Relaxed structures: TiO2

Shear strain was applied to TiO2 between [100] and [010]. The strain is the decrease of the right angle between them, in hundredths of a radian. Only the atoms relaxed in the strained cells.

TiO2 (Pnma), relaxed in r2SCAN (our DFT code):
{"group": "Pnma", "cell": {"a": 5.866, "b": 3.722, "c": 9.041}, "sites": [["O", "4c", 0.0373, 0.25, 0.4173], ["O", "4c", 0.23, 0.75, 0.2279], ["Ti", "4c", 0.004, 0.25, 0.6356]]}

TiO2 (Pnma), +0.75% shear strain between [100] and [010], relaxed in PBEsol (VASP):
{"group": "P2_1/c", "cell": {"a": 3.72, "b": 9.031, "c": 5.91, "beta": 90.43}, "sites": [["O", "4e", 0.2494, 0.5811, 0.9558], ["O", "4e", 0.2504, 0.2404, 0.2572], ["Ti", "4e", 0.2506, 0.1353, 0.5101]]}

TiO2 (Pnma), +0.75% shear strain between [100] and [010], relaxed in r2SCAN (our DFT code):
{"group": "P2_1/c", "cell": {"a": 3.724, "b": 9.044, "c": 5.906, "beta": 90.43}, "sites": [["O", "4e", 0.2495, 0.5817, 0.9591], ["O", "4e", 0.2503, 0.2348, 0.2459], ["Ti", "4e", 0.2506, 0.1357, 0.5041]]}

TiO2 (Pnma), +0.75% shear strain between [100] and [010], relaxed in PBE (CP2K):
{"group": "P2_1/c", "cell": {"a": 3.744, "b": 9.169, "c": 5.931, "beta": 90.43}, "sites": [["O", "4e", 0.2494, 0.5799, 0.9527], ["O", "4e", 0.2503, 0.239, 0.2572], ["Ti", "4e", 0.2507, 0.1353, 0.5107]]}

TiO2 (Pnma), +1.5% shear strain between [100] and [010], relaxed in PBEsol (VASP):
{"group": "P2_1/c", "cell": {"a": 3.72, "b": 9.031, "c": 5.91, "beta": 90.86}, "sites": [["O", "4e", 0.2489, 0.5812, 0.956], ["O", "4e", 0.2507, 0.2395, 0.2553], ["Ti", "4e", 0.2512, 0.1353, 0.5091]]}

TiO2 (Pnma), +1.5% shear strain between [100] and [010], relaxed in r2SCAN (our DFT code):
{"group": "P2_1/c", "cell": {"a": 3.724, "b": 9.044, "c": 5.906, "beta": 90.86}, "sites": [["O", "4e", 0.2489, 0.5817, 0.9594], ["O", "4e", 0.2506, 0.2346, 0.2452], ["Ti", "4e", 0.2511, 0.1357, 0.5037]]}

TiO2 (Pnma), +1.5% shear strain between [100] and [010], relaxed in PBE (CP2K):
{"group": "P2_1/c", "cell": {"a": 3.744, "b": 9.169, "c": 5.931, "beta": 90.86}, "sites": [["O", "4e", 0.2488, 0.5805, 0.9541], ["O", "4e", 0.2506, 0.2353, 0.2489], ["Ti", "4e", 0.2514, 0.1355, 0.5062]]}

TiO2 (Pnma), +2.25% shear strain between [100] and [010], relaxed in PBEsol (VASP):
{"group": "P2_1/c", "cell": {"a": 3.72, "b": 9.031, "c": 5.91, "beta": 91.29}, "sites": [["O", "4e", 0.2483, 0.5811, 0.9557], ["O", "4e", 0.2511, 0.2395, 0.2556], ["Ti", "4e", 0.2518, 0.1353, 0.5093]]}

TiO2 (Pnma), +2.25% shear strain between [100] and [010], relaxed in r2SCAN (our DFT code):
{"group": "P2_1/c", "cell": {"a": 3.724, "b": 9.044, "c": 5.906, "beta": 91.29}, "sites": [["O", "4e", 0.2484, 0.5817, 0.9593], ["O", "4e", 0.2509, 0.2346, 0.2453], ["Ti", "4e", 0.2516, 0.1357, 0.5037]]}

TiO2 (Pnma), +2.25% shear strain between [100] and [010], relaxed in PBE (CP2K):
{"group": "P2_1/c", "cell": {"a": 3.744, "b": 9.169, "c": 5.932, "beta": 91.29}, "sites": [["O", "4e", 0.2482, 0.5805, 0.9542], ["O", "4e", 0.251, 0.2354, 0.249], ["Ti", "4e", 0.2521, 0.1355, 0.5063]]}
